Relaxed structures: CrCu3As2

In CrCu3As2, every Cr atom was replaced by Mo or W. Each began in the structure of CrCu3As2, and the atoms and the lattice relaxed within its symmetry.

CrCu3As2 (P-4m2), spin-polarized, relaxed in PBEsol (our DFT code):
{"group": "P-4m2", "cell": {"a": 3.757, "c": 5.839}, "sites": [["As", "2g", 0, 0.5, 0.7234], ["Cr", "1b", 0.5, 0.5, 0], ["Cu", "1a", 0, 0, 0], ["Cu", "2g", 0, 0.5, 0.3125]]}

CrCu3As2 (P-4m2), spin-polarized, relaxed in LDA (VASP) (doubtful):
{"group": "P-4m2", "cell": {"a": 3.693, "c": 5.803}, "sites": [["As", "2g", 0, 0.5, 0.7227], ["Cr", "1b", 0.5, 0.5, 0], ["Cu", "1a", 0, 0, 0], ["Cu", "2g", 0, 0.5, 0.3126]]}

CrCu3As2 (P-4m2), spin-polarized, relaxed in MS-B86bl (VASP):
{"group": "P-4m2", "cell": {"a": 3.783, "c": 5.907}, "sites": [["As", "2g", 0, 0.5, 0.7244], ["Cr", "1b", 0.5, 0.5, 0], ["Cu", "1a", 0, 0, 0], ["Cu", "2g", 0, 0.5, 0.316]]}

CrCu3As2 (P-4m2), spin-polarized, relaxed in r2SCAN+rVV10 (our DFT code):
{"group": "P-4m2", "cell": {"a": 3.802, "c": 5.902}, "sites": [["As", "2g", 0, 0.5, 0.7258], ["Cr", "1b", 0.5, 0.5, 0], ["Cu", "1a", 0, 0, 0], ["Cu", "2g", 0, 0.5, 0.3166]]}

CrCu3As2 (P-4m2), spin-polarized, relaxed in HSE06 (our DFT code):
{"group": "P-4m2", "cell": {"a": 3.854, "c": 6.069}, "sites": [["As", "2g", 0, 0.5, 0.7269], ["Cr", "1b", 0.5, 0.5, 0], ["Cu", "1a", 0, 0, 0], ["Cu", "2g", 0, 0.5, 0.3234]]}

Cu3MoAs2 (P-4m2), relaxed in PBEsol (our DFT code):
{"group": "P-4m2", "cell": {"a": 3.771, "c": 6.047}, "sites": [["As", "2g", 0, 0.5, 0.7121], ["Cu", "1a", 0, 0, 0], ["Cu", "2g", 0, 0.5, 0.3173], ["Mo", "1b", 0.5, 0.5, 0]]}

Cu3MoAs2 (P-4m2), relaxed in LDA (VASP):
{"group": "P-4m2", "cell": {"a": 3.743, "c": 6.009}, "sites": [["As", "2g", 0, 0.5, 0.7106], ["Cu", "1a", 0, 0, 0], ["Cu", "2g", 0, 0.5, 0.3163], ["Mo", "1b", 0.5, 0.5, 0]]}

Cu3MoAs2 (P-4m2), relaxed in MS-B86bl (VASP):
{"group": "P-4m2", "cell": {"a": 3.773, "c": 6.091}, "sites": [["As", "2g", 0, 0.5, 0.7122], ["Cu", "1a", 0, 0, 0], ["Cu", "2g", 0, 0.5, 0.318], ["Mo", "1b", 0.5, 0.5, 0]]}

Cu3MoAs2 (P-4m2), relaxed in r2SCAN+rVV10 (our DFT code):
{"group": "P-4m2", "cell": {"a": 3.781, "c": 6.071}, "sites": [["As", "2g", 0, 0.5, 0.7147], ["Cu", "1a", 0, 0, 0], ["Cu", "2g", 0, 0.5, 0.3203], ["Mo", "1b", 0.5, 0.5, 0]]}

Cu3MoAs2 (P-4m2), relaxed in HSE06 (our DFT code):
{"group": "P-4m2", "cell": {"a": 3.795, "c": 6.15}, "sites": [["As", "2g", 0, 0.5, 0.7234], ["Cu", "1a", 0, 0, 0], ["Cu", "2g", 0, 0.5, 0.3304], ["Mo", "1b", 0.5, 0.5, 0]]}

Cu3WAs2 (P-4m2), relaxed in PBEsol (our DFT code):
{"group": "P-4m2", "cell": {"a": 3.785, "c": 6.032}, "sites": [["As", "2g", 0, 0.5, 0.7071], ["Cu", "1a", 0, 0, 0], ["Cu", "2g", 0, 0.5, 0.3105], ["W", "1b", 0.5, 0.5, 0]]}

Cu3WAs2 (P-4m2), relaxed in LDA (VASP):
{"group": "P-4m2", "cell": {"a": 3.757, "c": 5.997}, "sites": [["As", "2g", 0, 0.5, 0.7058], ["Cu", "1a", 0, 0, 0], ["Cu", "2g", 0, 0.5, 0.31], ["W", "1b", 0.5, 0.5, 0]]}

Cu3WAs2 (P-4m2), relaxed in MS-B86bl (VASP):
{"group": "P-4m2", "cell": {"a": 3.788, "c": 6.066}, "sites": [["As", "2g", 0, 0.5, 0.707], ["Cu", "1a", 0, 0, 0], ["Cu", "2g", 0, 0.5, 0.3092], ["W", "1b", 0.5, 0.5, 0]]}

Cu3WAs2 (P-4m2), relaxed in r2SCAN+rVV10 (our DFT code):
{"group": "P-4m2", "cell": {"a": 3.789, "c": 6.057}, "sites": [["As", "2g", 0, 0.5, 0.7099], ["Cu", "1a", 0, 0, 0], ["Cu", "2g", 0, 0.5, 0.3135], ["W", "1b", 0.5, 0.5, 0]]}

Cu3WAs2 (P-4m2), relaxed in HSE06 (our DFT code):
{"group": "P-4m2", "cell": {"a": 3.804, "c": 6.138}, "sites": [["As", "2g", 0, 0.5, 0.7183], ["Cu", "1a", 0, 0, 0], ["Cu", "2g", 0, 0.5, 0.324], ["W", "1b", 0.5, 0.5, 0]]}

Cu3WAs2 (P-4m2), held on the lattice of CrCu3As2, relaxed in r2SCAN (our DFT code):
{"group": "P-4m2", "cell": {"a": 3.827, "c": 5.915}, "sites": [["As", "2g", 0, 0.5, 0.7102], ["Cu", "1a", 0, 0, 0], ["Cu", "2g", 0, 0.5, 0.3104], ["W", "1b", 0.5, 0.5, 0]]}

Cu3WAs2 (P-4m2), held on the lattice of CrCu3As2, relaxed in PBEsol (our DFT code):
{"group": "P-4m2", "cell": {"a": 3.757, "c": 5.839}, "sites": [["As", "2g", 0, 0.5, 0.7042], ["Cu", "1a", 0, 0, 0], ["Cu", "2g", 0, 0.5, 0.3083], ["W", "1b", 0.5, 0.5, 0]]}

Cu3WAs2 (P-4m2), held on the lattice of CrCu3As2, relaxed in LDA (VASP):
{"group": "P-4m2", "cell": {"a": 3.686, "c": 5.814}, "sites": [["As", "2g", 0, 0.5, 0.7018], ["Cu", "1a", 0, 0, 0], ["Cu", "2g", 0, 0.5, 0.3096], ["W", "1b", 0.5, 0.5, 0]]}

Cu3WAs2 (P-4m2), held on the lattice of CrCu3As2, relaxed in MS-B86bl (VASP):
{"group": "P-4m2", "cell": {"a": 3.783, "c": 5.908}, "sites": [["As", "2g", 0, 0.5, 0.7052], ["Cu", "1a", 0, 0, 0], ["Cu", "2g", 0, 0.5, 0.3076], ["W", "1b", 0.5, 0.5, 0]]}

Cu3WAs2 (P-4m2), held on the lattice of CrCu3As2, relaxed in r2SCAN+rVV10 (our DFT code):
{"group": "P-4m2", "cell": {"a": 3.801, "c": 5.903}, "sites": [["As", "2g", 0, 0.5, 0.7086], ["Cu", "1a", 0, 0, 0], ["Cu", "2g", 0, 0.5, 0.3103], ["W", "1b", 0.5, 0.5, 0]]}

Cu3WAs2 (P-4m2), held on the lattice of CrCu3As2, relaxed in HSE06 (our DFT code):
{"group": "P-4m2", "cell": {"a": 3.854, "c": 6.072}, "sites": [["As", "2g", 0, 0.5, 0.7193], ["Cu", "1a", 0, 0, 0], ["Cu", "2g", 0, 0.5, 0.3203], ["W", "1b", 0.5, 0.5, 0]]}
